Orthorhombic Hf2Nb2CN3 from first principles

This crystal was derived from Hf2Zr2CN3 (Cmmm; itself made from HfN by substitution) by replacing Zr by Nb.

Structure relaxed by r2SCAN in our DFT code. Relaxed separately: PBEsol (our DFT code), the machine-learned potential MACE-MPA-0 and GAM (VASP).

Computing times, on virtual CPUs of a shared Intel Xeon server
Method | k-points | One run
r2SCAN (our DFT code) | 7×7×11 | 1.6 min on 1 CPU
r2SCAN (GPAW) | 7×7×11 | not given
PBEsol (our DFT code) | 7×7×11 | 52 s on 1 CPU
GAM (VASP) | 7×7×11 | not given
r2SCAN+SOC (our DFT code) | 7×7×11 | 2 min on 2 CPUs
HSE06 (our DFT code) | 6×6×9 | 88 s on 4 CPUs
MACE-MPA-0 | n/a | under 1 s on 1 CPU
PBEsol+DMFT (w2dynamics) | 12×8×8 | not given
One run is the wall time to compute the 8-atom cell from scratch, at fixed geometry with those k-points, plus any analysis of its bands, orbitals and charges, which differs between methods. DMFT's k-points and times are for primitive cells, which can have fewer atoms, and one run covers its bands and all the iterations of its loop.

The formation energy's elemental references include diamond-cubic C. GAM is a nonseparable gradient functional of the Minnesota family, made for molecules, including those with transition metals. The density of states is a broadened average over interpolated bands, and can be 20% or more from the value at the Fermi level itself.

Formation energy (eV/atom): r2SCAN gives −1.385, PBEsol gives −1.360, MACE-MPA-0 gives −1.246, GAM gives −0.572
Volume per atom (Å³): r2SCAN gives 11.41, PBEsol gives 11.16, MACE-MPA-0 gives 11.48, GAM gives 11.46
Bulk modulus (GPa): PBEsol gives 287
Density of states at E_F (states/eV per atom): r2SCAN gives 0.30, PBEsol gives 0.34, GAM gives 0.32
Shear modulus (GPa): PBEsol gives 168
Debye temperature from elasticity (K): PBEsol gives 576

It has no band gap in r2SCAN, and the states at the Fermi level are mainly Nb d and Hf d. It has none in HSE06 either. Dynamical mean-field theory (PBEsol+DMFT in w2dynamics; U = 3.1 eV and J = 0.48 eV on Nb d; a static U of 6 eV on N p) describes the paramagnet at 600 K. Such results depend on U and J, and some true Mott insulators stay metals. The paramagnet is a Fermi liquid. It has a mass enhancement of 1.1 and no large unscreened d moment.

At 0 K, PBEsol finds an imaginary vibration in a supercell of 128 atoms, which may only come from too few k-points.

The crystal is orthorhombic (Cmmm). Its primitive cell in fractional coordinates:
a, b, c = 5.516, 5.516, 3.182 Å; α, β, γ = 90°, 90°, 109.49°
C 0 0 0.5
N 0 0.5 0
N 0.5 0.5 0.5
N 0.5 0 0
Nb 0.2345 0.7655 0.5
Nb 0.7655 0.2345 0.5
Hf 0.2495 0.2495 0
Hf 0.7505 0.7505 0